Relaxed structures from a DFT study of interstitial Cr in Si (Fd-3m)

They can include metastable forms and reference structures, such as a clean host or a free molecule. Learned potentials proposed many of the starting structures, and made any amorphous part.

A periodic cell (CrSi54, charge +4, net moment 2 μB), relaxed in r2SCAN:
55
Lattice="8.1665 -8.1665 0 8.1665 0 8.1665 0 -8.1665 8.1665" pbc="T T T"
Si 7.48 -6.136 2.046
Si 4.753 -3.41 2.046
Si 1.992 -0.731 1.993
Si 8.849 -10.207 3.431
Si 6.121 -7.484 3.394
Si 3.405 -4.768 3.394
Si 7.477 -8.84 4.76
Si 4.764 -6.125 4.763
Si 10.176 -6.137 4.778
Si 2.049 -3.412 4.76
Si 7.477 -3.411 4.776
Si 4.753 -0.713 4.779
Si 8.856 -12.907 6.148
Si 6.149 -10.199 6.148
Si 11.543 -10.22 6.15
Si 3.411 -7.479 6.113
Si 6.116 -4.772 6.114
Si 8.835 -7.511 6.15
Si 7.5 -11.556 7.501
Si 10.191 -8.864 7.502
Si 4.757 -8.838 7.481
Si 2.053 -6.132 7.48
Si 7.474 -6.118 7.482
Si 12.926 -6.129 7.517
Si 4.771 -3.413 7.482
Si 10.156 -3.352 7.539
Si 7.538 -0.732 7.539
Si 8.852 -15.623 8.837
Si 6.146 -12.91 8.842
Si 11.55 -12.912 8.839
Si 3.432 -10.205 8.837
Si 14.262 -10.211 8.837
Si 6.143 -7.505 8.839
Si 11.545 -7.51 8.844
Si 8.843 -4.794 8.837
Si 8.845 -10.21 8.857
Si 10.203 -11.564 10.205
Si 7.491 -8.853 10.205
Si 12.94 -8.842 10.212
Si 4.764 -6.124 10.174
Si 10.214 -6.116 10.212
Si 7.538 -3.351 10.159
Si 11.518 -15.704 11.492
Si 8.845 -12.912 11.545
Si 14.346 -12.876 11.492
Si 6.142 -10.21 11.545
Si 11.551 -10.206 11.544
Si 8.849 -7.505 11.544
Si 12.937 -11.538 12.943
Si 10.217 -8.839 12.941
Si 7.518 -6.119 12.942
Cr 12.927 -14.294 12.966
Si 14.361 -15.72 14.332
Si 11.503 -12.859 14.332
Si 8.847 -10.208 14.251

A periodic cell (CrSi54, charge +4, net moment 4 μB), relaxed in r2SCAN:
55
Lattice="8.1665 -8.1665 0 8.1665 0 8.1665 0 -8.1665 8.1665" pbc="T T T"
Si 7.475 -6.131 2.049
Si 1.994 -0.726 1.997
Si 4.76 -3.41 2.05
Si 8.848 -10.207 3.421
Si 6.117 -7.481 3.392
Si 3.41 -4.769 3.392
Si 7.475 -8.842 4.763
Si 4.765 -6.125 4.773
Si 10.162 -6.134 4.774
Si 2.052 -3.41 4.763
Si 7.477 -3.41 4.782
Si 4.754 -0.715 4.773
Si 8.865 -12.914 6.132
Si 6.141 -10.198 6.133
Si 11.551 -10.22 6.135
Si 3.41 -7.482 6.113
Si 8.826 -7.504 6.134
Si 6.118 -4.769 6.115
Si 7.501 -11.559 7.498
Si 10.19 -8.861 7.5
Si 4.761 -8.837 7.495
Si 2.054 -6.131 7.494
Si 7.474 -6.119 7.497
Si 12.928 -6.128 7.503
Si 4.767 -3.414 7.497
Si 10.164 -3.355 7.532
Si 7.53 -0.729 7.531
Si 8.844 -15.628 8.832
Si 6.143 -12.913 8.829
Si 11.552 -12.916 8.846
Si 3.428 -10.21 8.834
Si 8.844 -10.211 8.849
Si 14.266 -10.206 8.834
Si 6.141 -7.502 8.847
Si 11.549 -7.506 8.829
Si 8.851 -4.788 8.833
Si 10.198 -11.565 10.221
Si 7.495 -8.852 10.221
Si 12.933 -8.841 10.217
Si 4.762 -6.126 10.204
Si 10.219 -6.121 10.216
Si 7.535 -3.356 10.164
Si 11.497 -15.716 11.502
Si 8.832 -12.917 11.549
Si 14.364 -12.867 11.502
Si 6.142 -10.216 11.549
Si 11.552 -10.202 11.547
Si 8.862 -7.501 11.547
Cr 12.926 -14.295 12.944
Si 12.937 -11.535 12.938
Si 10.219 -8.84 12.946
Si 7.532 -6.118 12.936
Si 14.368 -15.719 14.32
Si 11.495 -12.861 14.322
Si 8.848 -10.207 14.256

A periodic cell (CrSi54, charge +2, net moment 2 μB), relaxed in r2SCAN with forces of up to 0.11 eV/Å left:
55
Lattice="8.1665 -8.1665 0 8.1665 0 8.1665 0 -8.1665 8.1665" pbc="T T T"
Si 7.481 -6.133 2.043
Si 4.757 -3.407 2.044
Si 2.008 -0.712 2.022
Si 8.842 -10.214 3.428
Si 6.121 -7.484 3.407
Si 3.406 -4.767 3.407
Si 7.482 -8.842 4.755
Si 4.763 -6.125 4.757
Si 10.202 -6.12 4.783
Si 2.047 -3.407 4.756
Si 7.482 -3.409 4.766
Si 4.767 -0.689 4.782
Si 8.849 -12.913 6.141
Si 6.142 -10.204 6.142
Si 11.554 -10.208 6.141
Si 3.407 -7.483 6.119
Si 8.848 -7.502 6.14
Si 6.12 -4.769 6.118
Si 7.492 -11.562 7.494
Si 10.2 -8.857 7.496
Si 4.758 -8.844 7.473
Si 2.045 -6.131 7.471
Si 7.483 -6.12 7.47
Si 12.926 -6.13 7.48
Si 4.77 -3.406 7.471
Si 10.162 -3.361 7.536
Si 7.528 -0.73 7.537
Si 8.853 -15.629 8.849
Si 6.134 -12.921 8.844
Si 11.55 -12.912 8.83
Si 6.144 -7.505 8.83
Si 11.557 -7.499 8.846
Si 3.425 -10.201 8.851
Si 8.845 -10.21 8.857
Si 14.267 -10.221 8.855
Si 8.837 -4.789 8.853
Si 4.761 -6.129 10.139
Si 10.206 -11.566 10.198
Si 7.489 -8.85 10.198
Si 12.937 -8.842 10.209
Si 10.214 -6.119 10.21
Si 7.505 -3.387 10.196
Si 11.555 -15.671 11.495
Si 14.294 -12.922 11.524
Si 8.852 -12.921 11.554
Si 6.136 -10.205 11.555
Si 11.555 -10.205 11.552
Si 8.846 -7.499 11.552
Cr 12.93 -14.292 12.937
Si 12.92 -11.537 12.946
Si 10.211 -8.841 12.932
Si 7.512 -6.137 12.949
Si 14.36 -15.708 14.333
Si 11.52 -12.857 14.331
Si 8.847 -10.209 14.269

A periodic cell (CrSi54, charge +2, net moment 4 μB), relaxed in r2SCAN:
55
Lattice="8.1665 -8.1665 0 8.1665 0 8.1665 0 -8.1665 8.1665" pbc="T T T"
Si 2.007 -0.713 2.01
Si 7.485 -6.131 2.052
Si 4.758 -3.401 2.052
Si 8.846 -10.209 3.417
Si 6.124 -7.488 3.406
Si 3.402 -4.764 3.405
Si 7.482 -8.847 4.758
Si 4.764 -6.125 4.753
Si 10.188 -6.116 4.775
Si 2.044 -3.405 4.758
Si 7.484 -3.405 4.765
Si 4.774 -0.698 4.774
Si 8.845 -12.918 6.13
Si 6.136 -10.213 6.131
Si 11.555 -10.206 6.131
Si 3.406 -7.484 6.111
Si 8.847 -7.502 6.131
Si 6.121 -4.767 6.11
Si 7.488 -11.568 7.495
Si 10.203 -8.852 7.496
Si 4.76 -8.844 7.466
Si 2.046 -6.129 7.466
Si 7.482 -6.12 7.466
Si 12.928 -6.127 7.537
Si 4.768 -3.406 7.466
Si 10.163 -3.355 7.54
Si 7.533 -0.727 7.54
Si 8.853 -15.625 8.844
Si 11.555 -12.916 8.821
Si 3.429 -10.2 8.845
Si 8.845 -10.21 8.85
Si 14.265 -10.215 8.844
Si 6.14 -7.502 8.821
Si 8.843 -4.792 8.842
Si 6.135 -12.919 8.861
Si 11.555 -7.502 8.863
Si 4.766 -6.124 10.145
Si 10.207 -11.569 10.196
Si 12.936 -8.85 10.219
Si 7.487 -8.848 10.197
Si 10.208 -6.12 10.219
Si 7.522 -3.369 10.173
Si 11.532 -15.688 11.491
Si 14.33 -12.893 11.492
Si 8.847 -12.919 11.554
Si 6.137 -10.207 11.555
Si 11.555 -10.211 11.556
Si 8.846 -7.499 11.555
Si 12.922 -11.554 12.937
Si 10.212 -8.844 12.93
Si 7.504 -6.134 12.937
Cr 12.926 -14.296 12.982
Si 8.847 -10.208 14.27
Si 14.355 -15.714 14.367
Si 11.506 -12.867 14.367

A periodic cell (CrSi54), relaxed in r2SCAN:
55
Lattice="8.1665 -8.1665 0 8.1665 0 8.1665 0 -8.1665 8.1665" pbc="T T T"
Si 7.488 -6.12 2.042
Si 4.769 -3.401 2.044
Si 2.038 -0.684 2.038
Si 8.844 -10.21 3.416
Si 6.123 -7.485 3.405
Si 3.403 -4.765 3.406
Si 7.483 -8.846 4.764
Si 4.764 -6.125 4.764
Si 10.203 -6.107 4.752
Si 2.042 -3.404 4.764
Si 7.488 -3.401 4.756
Si 4.779 -0.681 4.753
Si 8.838 -12.931 6.129
Si 6.123 -10.219 6.126
Si 11.57 -10.199 6.125
Si 3.4 -7.491 6.126
Si 8.855 -7.485 6.125
Si 6.127 -4.762 6.127
Si 7.487 -11.567 7.481
Si 4.767 -8.848 7.48
Si 10.21 -8.845 7.48
Si 2.042 -6.124 7.479
Si 7.485 -6.129 7.48
Si 12.937 -6.124 7.504
Si 4.759 -3.403 7.479
Si 10.197 -3.394 7.504
Si 7.497 -0.698 7.502
Si 6.133 -12.922 8.848
Si 8.848 -10.206 8.837
Si 11.563 -7.49 8.848
Si 8.85 -15.642 8.852
Si 11.562 -12.926 8.851
Si 3.415 -10.205 8.855
Si 14.277 -10.215 8.854
Si 6.13 -7.494 8.852
Si 8.84 -4.778 8.854
Si 10.203 -11.562 10.189
Si 7.493 -8.853 10.191
Si 12.925 -8.849 10.209
Si 4.762 -6.127 10.187
Si 10.205 -6.129 10.211
Si 7.484 -3.404 10.207
Si 11.559 -15.66 11.552
Si 8.856 -12.916 11.562
Si 14.297 -12.929 11.555
Si 6.137 -10.197 11.565
Si 11.558 -10.219 11.565
Si 8.837 -7.5 11.566
Cr 12.932 -14.287 12.906
Si 12.915 -11.568 12.922
Si 10.206 -8.851 12.923
Si 7.491 -6.14 12.925
Si 14.311 -15.672 14.326
Si 11.55 -12.912 14.322
Si 8.848 -10.212 14.287

A periodic cell (CrSi54, net moment 2 μB), relaxed in r2SCAN:
55
Lattice="8.1665 -8.1665 0 8.1665 0 8.1665 0 -8.1665 8.1665" pbc="T T T"
Si 7.482 -6.118 2.039
Si 4.769 -3.403 2.039
Si 2.043 -0.674 2.055
Si 8.845 -10.211 3.411
Si 6.127 -7.49 3.402
Si 3.4 -4.762 3.401
Si 7.485 -8.85 4.763
Si 4.763 -6.126 4.753
Si 10.204 -6.084 4.773
Si 2.042 -3.402 4.763
Si 7.493 -3.396 4.758
Si 4.802 -0.688 4.774
Si 8.835 -12.934 6.122
Si 6.121 -10.222 6.125
Si 11.572 -10.198 6.125
Si 3.401 -7.49 6.118
Si 8.858 -7.485 6.121
Si 6.126 -4.763 6.116
Si 12.929 -6.122 7.426
Si 7.484 -11.573 7.479
Si 4.762 -8.85 7.473
Si 10.211 -8.844 7.478
Si 2.042 -6.125 7.47
Si 7.486 -6.125 7.469
Si 4.766 -3.402 7.472
Si 10.173 -3.369 7.545
Si 7.516 -0.71 7.544
Si 6.114 -12.938 8.829
Si 11.562 -12.923 8.831
Si 8.848 -10.209 8.835
Si 6.133 -7.494 8.83
Si 11.58 -7.479 8.829
Si 8.862 -15.631 8.867
Si 3.417 -10.191 8.868
Si 14.274 -10.225 8.867
Si 8.832 -4.787 8.866
Si 4.765 -6.124 10.143
Si 10.205 -11.567 10.184
Si 7.491 -8.85 10.182
Si 12.923 -8.847 10.207
Si 10.213 -6.134 10.206
Si 7.481 -3.412 10.217
Si 11.581 -15.643 11.55
Si 8.854 -12.915 11.56
Si 14.279 -12.945 11.551
Si 6.142 -10.201 11.559
Si 11.553 -10.219 11.563
Si 8.84 -7.503 11.561
Si 12.895 -11.567 12.943
Si 10.202 -8.855 12.925
Si 7.492 -6.162 12.939
Cr 12.931 -14.289 12.955
Si 14.361 -15.726 14.342
Si 11.494 -12.855 14.347
Si 8.845 -10.206 14.3

A periodic cell (CrSi54, net moment 4 μB), relaxed in r2SCAN with forces of up to 0.10 eV/Å left:
55
Lattice="8.1665 -8.1665 0 8.1665 0 8.1665 0 -8.1665 8.1665" pbc="T T T"
Si 7.484 -6.121 2.04
Si 4.769 -3.403 2.042
Si 2.01 -0.712 2.008
Si 8.842 -10.213 3.419
Si 6.123 -7.485 3.402
Si 3.403 -4.767 3.401
Si 7.483 -8.841 4.763
Si 4.762 -6.127 4.759
Si 10.207 -6.119 4.756
Si 2.05 -3.404 4.762
Si 7.486 -3.401 4.761
Si 4.77 -0.668 4.76
Si 8.845 -12.93 6.125
Si 6.125 -10.208 6.128
Si 11.573 -10.201 6.129
Si 3.399 -7.489 6.125
Si 8.852 -7.485 6.13
Si 6.125 -4.765 6.124
Si 7.482 -11.572 7.476
Si 10.202 -8.853 7.484
Si 4.764 -8.843 7.479
Si 2.046 -6.122 7.478
Si 7.484 -6.125 7.48
Si 12.925 -6.14 7.468
Si 4.766 -3.404 7.478
Si 10.182 -3.38 7.52
Si 7.519 -0.717 7.523
Si 6.119 -12.933 8.838
Si 8.84 -10.214 8.846
Si 11.564 -7.492 8.842
Si 8.849 -15.636 8.851
Si 11.564 -12.923 8.851
Si 3.42 -10.209 8.851
Si 14.276 -10.213 8.86
Si 6.129 -7.493 8.852
Si 8.845 -4.782 8.858
Si 10.205 -11.563 10.196
Si 7.49 -8.85 10.198
Si 12.923 -8.843 10.205
Si 4.756 -6.136 10.183
Si 10.211 -6.135 10.206
Si 7.501 -3.39 10.188
Si 11.515 -15.699 11.523
Si 14.318 -12.896 11.544
Si 8.848 -12.916 11.569
Si 6.136 -10.203 11.573
Si 11.554 -10.204 11.565
Si 8.847 -7.501 11.568
Si 12.911 -11.529 12.91
Si 10.205 -8.85 12.925
Si 7.515 -6.149 12.915
Cr 12.941 -14.286 12.953
Si 11.518 -12.854 14.338
Si 8.852 -10.213 14.288
Si 14.372 -15.71 14.353

A periodic cell (CrSi54, charge -2, net moment 2 μB), relaxed in r2SCAN:
55
Lattice="8.1665 -8.1665 0 8.1665 0 8.1665 0 -8.1665 8.1665" pbc="T T T"
Si 7.491 -6.116 2.039
Si 4.774 -3.396 2.04
Si 2.035 -0.688 2.033
Si 8.844 -10.211 3.412
Si 6.126 -7.488 3.404
Si 3.402 -4.763 3.403
Si 10.227 -6.109 4.743
Si 7.487 -3.399 4.746
Si 4.779 -0.653 4.744
Si 7.484 -8.849 4.773
Si 4.764 -6.125 4.766
Si 2.042 -3.402 4.772
Si 8.828 -12.942 6.128
Si 6.111 -10.233 6.125
Si 11.583 -10.184 6.121
Si 3.397 -7.493 6.129
Si 8.868 -7.473 6.123
Si 6.13 -4.758 6.129
Si 7.483 -11.573 7.488
Si 4.771 -8.85 7.481
Si 10.216 -8.839 7.485
Si 2.04 -6.12 7.481
Si 7.486 -6.133 7.48
Si 12.938 -6.118 7.472
Si 4.755 -3.402 7.48
Si 10.191 -3.391 7.491
Si 7.496 -0.7 7.49
Si 6.117 -12.937 8.843
Si 8.849 -10.206 8.843
Si 11.581 -7.475 8.84
Si 8.846 -15.648 8.852
Si 11.569 -12.935 8.857
Si 3.409 -10.209 8.852
Si 14.281 -10.214 8.855
Si 6.121 -7.486 8.857
Si 8.842 -4.773 8.854
Si 10.206 -11.565 10.192
Si 12.921 -8.852 10.206
Si 7.491 -8.85 10.193
Si 4.764 -6.126 10.195
Si 10.204 -6.134 10.205
Si 7.486 -3.403 10.203
Si 11.54 -15.671 11.529
Si 14.31 -12.923 11.54
Si 8.863 -12.927 11.575
Si 6.125 -10.186 11.578
Si 11.569 -10.229 11.579
Si 8.832 -7.49 11.578
Cr 12.929 -14.29 12.917
Si 12.919 -11.593 12.918
Si 10.207 -8.852 12.916
Si 7.474 -6.137 12.917
Si 8.845 -10.21 14.278
Si 14.328 -15.682 14.359
Si 11.53 -12.901 14.36

A periodic cell (CrSi54, charge -1, net moment 3 μB), relaxed in r2SCAN:
55
Lattice="8.1665 -8.1665 0 8.1665 0 8.1665 0 -8.1665 8.1665" pbc="T T T"
Si 7.484 -6.113 2.038
Si 4.772 -3.403 2.038
Si 2.034 -0.683 2.041
Si 8.844 -10.211 3.416
Si 6.124 -7.486 3.401
Si 3.402 -4.766 3.4
Si 7.481 -8.846 4.767
Si 4.764 -6.124 4.761
Si 10.211 -6.097 4.761
Si 2.044 -3.406 4.766
Si 7.493 -3.398 4.756
Si 4.789 -0.685 4.757
Si 8.833 -12.939 6.123
Si 6.112 -10.22 6.124
Si 11.579 -10.199 6.123
Si 3.398 -7.489 6.128
Si 8.86 -7.48 6.121
Si 6.13 -4.761 6.128
Si 12.93 -6.122 7.414
Si 7.481 -11.572 7.477
Si 4.765 -8.848 7.48
Si 10.214 -8.845 7.475
Si 2.041 -6.119 7.48
Si 7.487 -6.131 7.479
Si 4.763 -3.403 7.48
Si 10.178 -3.374 7.525
Si 7.51 -0.707 7.524
Si 6.109 -12.941 8.828
Si 11.567 -12.926 8.85
Si 8.848 -10.209 8.84
Si 6.128 -7.493 8.849
Si 11.585 -7.476 8.827
Si 8.854 -15.638 8.862
Si 3.413 -10.198 8.865
Si 14.279 -10.217 8.865
Si 8.837 -4.779 8.863
Si 10.207 -11.563 10.192
Si 7.49 -8.854 10.191
Si 12.921 -8.846 10.206
Si 4.765 -6.126 10.164
Si 10.21 -6.137 10.203
Si 7.488 -3.404 10.205
Si 11.561 -15.671 11.541
Si 14.298 -12.921 11.547
Si 8.858 -12.918 11.572
Si 6.135 -10.203 11.571
Si 11.56 -10.216 11.574
Si 8.838 -7.5 11.57
Cr 12.93 -14.289 12.947
Si 12.908 -11.569 12.928
Si 10.203 -8.851 12.923
Si 7.488 -6.151 12.926
Si 14.359 -15.73 14.34
Si 11.493 -12.854 14.345
Si 8.845 -10.206 14.295

A periodic cell (CrSi54, charge +1, net moment 5 μB), relaxed in r2SCAN:
55
Lattice="8.1665 -8.1665 0 8.1665 0 8.1665 0 -8.1665 8.1665" pbc="T T T"
Si 7.483 -6.127 2.04
Si 4.762 -3.405 2.041
Si 2.002 -0.721 1.999
Si 8.847 -10.209 3.423
Si 6.123 -7.485 3.404
Si 3.404 -4.765 3.404
Si 7.48 -8.844 4.759
Si 4.765 -6.124 4.756
Si 10.182 -6.126 4.759
Si 2.047 -3.407 4.758
Si 7.482 -3.406 4.761
Si 4.762 -0.703 4.759
Si 8.851 -12.921 6.136
Si 6.134 -10.206 6.137
Si 11.56 -10.212 6.137
Si 3.406 -7.483 6.122
Si 8.841 -7.496 6.137
Si 6.122 -4.766 6.122
Si 7.49 -11.567 7.488
Si 10.204 -8.85 7.487
Si 4.761 -8.843 7.476
Si 2.047 -6.127 7.476
Si 7.48 -6.123 7.477
Si 12.931 -6.125 7.51
Si 4.766 -3.408 7.477
Si 10.172 -3.368 7.517
Si 7.522 -0.717 7.518
Si 8.847 -15.636 8.846
Si 11.56 -12.923 8.844
Si 3.42 -10.208 8.846
Si 14.274 -10.21 8.847
Si 6.133 -7.496 8.844
Si 8.846 -4.782 8.847
Si 6.133 -12.922 8.854
Si 8.847 -10.208 8.852
Si 11.56 -7.496 8.854
Si 10.205 -11.568 10.201
Si 7.488 -8.85 10.202
Si 12.933 -8.845 10.208
Si 4.764 -6.125 10.179
Si 10.211 -6.123 10.208
Si 7.526 -3.364 10.165
Si 11.509 -15.709 11.51
Si 14.349 -12.875 11.512
Si 8.843 -12.922 11.563
Si 6.132 -10.21 11.564
Si 11.56 -10.207 11.563
Si 8.851 -7.496 11.563
Si 12.931 -11.547 12.926
Si 10.213 -8.844 12.929
Si 7.511 -6.125 12.926
Cr 12.927 -14.296 12.952
Si 8.847 -10.209 14.275
Si 14.351 -15.71 14.356
Si 11.51 -12.874 14.355

A periodic cell (CrSi54, charge +3, net moment 3 μB), relaxed in r2SCAN:
55
Lattice="8.1665 -8.1665 0 8.1665 0 8.1665 0 -8.1665 8.1665" pbc="T T T"
Si 7.477 -6.134 2.044
Si 4.757 -3.407 2.045
Si 1.995 -0.724 1.994
Si 8.848 -10.208 3.426
Si 6.117 -7.483 3.399
Si 3.409 -4.769 3.399
Si 7.475 -8.842 4.753
Si 4.764 -6.125 4.758
Si 10.163 -6.136 4.771
Si 2.052 -3.41 4.753
Si 7.476 -3.412 4.773
Si 4.75 -0.714 4.769
Si 8.864 -12.91 6.141
Si 6.145 -10.198 6.142
Si 11.548 -10.22 6.143
Si 3.412 -7.48 6.118
Si 8.828 -7.508 6.143
Si 6.115 -4.77 6.118
Si 7.502 -11.556 7.494
Si 10.19 -8.863 7.496
Si 4.761 -8.835 7.483
Si 2.055 -6.13 7.481
Si 7.472 -6.119 7.482
Si 12.927 -6.128 7.508
Si 4.767 -3.416 7.484
Si 10.162 -3.353 7.531
Si 7.532 -0.73 7.53
Si 8.847 -15.626 8.835
Si 6.145 -12.912 8.84
Si 3.43 -10.206 8.838
Si 14.264 -10.21 8.837
Si 11.548 -7.507 8.84
Si 8.848 -4.791 8.836
Si 11.551 -12.915 8.851
Si 8.845 -10.21 8.862
Si 6.143 -7.503 8.851
Si 10.2 -11.566 10.214
Si 7.494 -8.85 10.214
Si 12.936 -8.844 10.211
Si 4.763 -6.126 10.189
Si 10.217 -6.118 10.211
Si 7.533 -3.359 10.161
Si 11.504 -15.71 11.504
Si 14.357 -12.873 11.507
Si 8.835 -12.92 11.555
Si 6.14 -10.213 11.555
Si 11.555 -10.204 11.554
Si 8.859 -7.497 11.555
Si 12.941 -11.536 12.934
Si 10.22 -8.838 12.937
Si 7.531 -6.115 12.934
Cr 12.924 -14.297 12.964
Si 14.366 -15.717 14.323
Si 11.498 -12.861 14.324
Si 8.848 -10.208 14.255

A periodic cell (CrSi54, charge +3, net moment 5 μB), relaxed in r2SCAN:
55
Lattice="8.1665 -8.1665 0 8.1665 0 8.1665 0 -8.1665 8.1665" pbc="T T T"
Si 2.004 -0.716 2.013
Si 7.484 -6.13 2.056
Si 4.761 -3.402 2.056
Si 8.847 -10.209 3.413
Si 6.122 -7.487 3.397
Si 3.405 -4.765 3.396
Si 7.48 -8.846 4.767
Si 4.764 -6.125 4.767
Si 10.185 -6.116 4.779
Si 2.046 -3.406 4.767
Si 7.483 -3.405 4.775
Si 4.775 -0.699 4.778
Si 8.845 -12.918 6.122
Si 6.135 -10.213 6.123
Si 11.556 -10.206 6.123
Si 3.405 -7.485 6.109
Si 8.846 -7.501 6.123
Si 6.122 -4.766 6.109
Si 7.487 -11.569 7.501
Si 10.205 -8.85 7.503
Si 4.762 -8.847 7.478
Si 2.044 -6.128 7.477
Si 7.484 -6.122 7.478
Si 12.928 -6.126 7.531
Si 4.766 -3.403 7.478
Si 10.165 -3.357 7.541
Si 7.531 -0.724 7.541
Si 8.851 -15.628 8.839
Si 11.556 -12.918 8.818
Si 3.426 -10.203 8.84
Si 8.845 -10.21 8.839
Si 14.268 -10.213 8.839
Si 6.138 -7.5 8.818
Si 8.844 -4.789 8.838
Si 6.134 -12.921 8.852
Si 11.557 -7.499 8.854
Si 10.205 -11.569 10.204
Si 7.489 -8.849 10.204
Si 12.933 -8.85 10.224
Si 4.765 -6.124 10.162
Si 10.209 -6.121 10.223
Si 7.525 -3.366 10.177
Si 11.524 -15.696 11.489
Si 8.844 -12.918 11.549
Si 14.338 -12.886 11.489
Si 6.139 -10.208 11.549
Si 11.553 -10.21 11.55
Si 8.849 -7.501 11.548
Si 12.921 -11.552 12.94
Si 10.211 -8.845 12.94
Si 7.507 -6.133 12.94
Cr 12.925 -14.296 12.961
Si 8.847 -10.208 14.27
Si 14.358 -15.714 14.359
Si 11.504 -12.867 14.36

A periodic cell (CrSi128, charge -1, net moment 3 μB), relaxed in r2SCAN:
129
Lattice="10.8887 -10.8887 0 10.8887 0 10.8887 0 -10.8887 10.8887" pbc="T T T"
Si 10.202 -8.838 2.037
Si 7.492 -6.129 2.039
Si 4.762 -3.397 2.047
Si 2.046 -0.681 2.046
Si 11.567 -12.929 3.41
Si 8.845 -10.206 3.398
Si 6.127 -7.489 3.398
Si 3.404 -4.765 3.411
Si 10.204 -11.564 4.764
Si 7.486 -8.848 4.762
Si 12.934 -8.838 4.765
Si 4.769 -6.13 4.763
Si 10.212 -6.12 4.765
Si 2.041 -3.403 4.769
Si 7.493 -3.4 4.764
Si 4.747 -0.696 4.751
Si 11.572 -15.649 6.138
Si 8.844 -12.934 6.126
Si 14.288 -12.935 6.138
Si 6.122 -10.21 6.126
Si 11.573 -10.206 6.125
Si 3.399 -7.489 6.125
Si 8.848 -7.485 6.126
Si 6.127 -4.761 6.125
Si 10.201 -14.294 7.491
Si 7.485 -11.57 7.485
Si 12.932 -11.563 7.49
Si 4.761 -8.848 7.485
Si 10.21 -8.847 7.485
Si 15.652 -8.827 7.488
Si 2.039 -6.132 7.49
Si 7.487 -6.124 7.485
Si 12.934 -6.124 7.481
Si 4.77 -3.402 7.49
Si 10.21 -3.4 7.48
Si 7.504 -0.691 7.487
Si 11.555 -18.383 8.847
Si 8.837 -15.663 8.85
Si 14.293 -15.656 8.848
Si 6.124 -12.935 8.847
Si 11.566 -12.929 8.849
Si 17.022 -12.921 8.848
Si 3.397 -10.209 8.848
Si 8.847 -10.208 8.849
Si 14.306 -10.201 8.846
Si 6.125 -7.487 8.848
Si 11.574 -7.486 8.847
Si 8.848 -4.761 8.847
Si 10.206 -17.014 10.202
Si 7.487 -14.294 10.206
Si 12.93 -14.292 10.204
Si 4.764 -11.568 10.203
Si 10.207 -11.569 10.211
Si 15.655 -11.569 10.203
Si 2.037 -8.845 10.204
Si 7.486 -8.847 10.209
Si 12.935 -8.85 10.204
Si 18.374 -8.845 10.157
Si 4.765 -6.126 10.21
Si 10.209 -6.125 10.203
Si 15.618 -6.089 10.248
Si 7.485 -3.401 10.205
Si 12.93 -3.402 10.208
Si 10.242 -0.713 10.246
Si 8.836 -18.38 11.547
Si 17.024 -10.202 11.546
Si 11.576 -21.089 11.585
Si 14.29 -18.378 11.572
Si 11.566 -15.655 11.568
Si 17.017 -15.653 11.572
Si 6.131 -15.643 11.585
Si 3.405 -12.928 11.571
Si 8.842 -12.932 11.573
Si 14.293 -12.93 11.568
Si 19.729 -12.939 11.583
Si 6.124 -10.209 11.573
Si 11.57 -10.207 11.571
Si 8.848 -7.486 11.573
Si 14.283 -7.494 11.584
Si 11.567 -4.766 11.571
Si 12.93 -17.012 12.928
Si 10.209 -14.292 12.927
Si 15.651 -14.292 12.928
Si 7.487 -11.569 12.932
Si 12.93 -11.572 12.928
Si 18.369 -11.566 12.927
Si 10.206 -8.85 12.932
Si 15.658 -8.855 12.925
Si 4.766 -8.845 12.932
Si 7.485 -6.127 12.932
Si 12.926 -6.124 12.935
Si 10.209 -3.407 12.935
Si 14.289 -21.089 14.295
Si 11.567 -18.371 14.293
Si 17.011 -18.371 14.295
Si 8.85 -15.654 14.293
Si 14.291 -15.653 14.293
Si 19.729 -15.651 14.295
Si 6.131 -12.932 14.297
Si 11.569 -12.932 14.293
Si 17.01 -12.93 14.294
Si 8.85 -10.214 14.294
Si 14.292 -10.212 14.293
Si 11.57 -7.494 14.294
Si 15.652 -17.01 15.642
Si 12.93 -14.292 15.648
Si 10.211 -11.573 15.642
Si 7.487 -8.848 15.613
Si 10.224 -6.109 15.639
Si 18.367 -14.295 15.655
Si 15.648 -11.574 15.654
Si 12.926 -8.856 15.654
Si 16.989 -21.13 16.972
Si 14.302 -18.365 17.016
Si 19.76 -18.345 16.974
Si 17.005 -15.66 17.017
Si 11.573 -15.649 17.021
Si 8.855 -12.925 17.014
Si 14.286 -12.935 17.021
Si 11.56 -10.22 17.016
Cr 18.375 -19.732 18.394
Si 18.358 -17.005 18.378
Si 15.651 -14.294 18.369
Si 12.927 -11.571 18.37
Si 10.214 -8.865 18.375
Si 14.284 -15.644 19.736
Si 11.574 -12.937 19.736
Si 19.808 -21.175 19.784
Si 16.939 -18.296 19.788
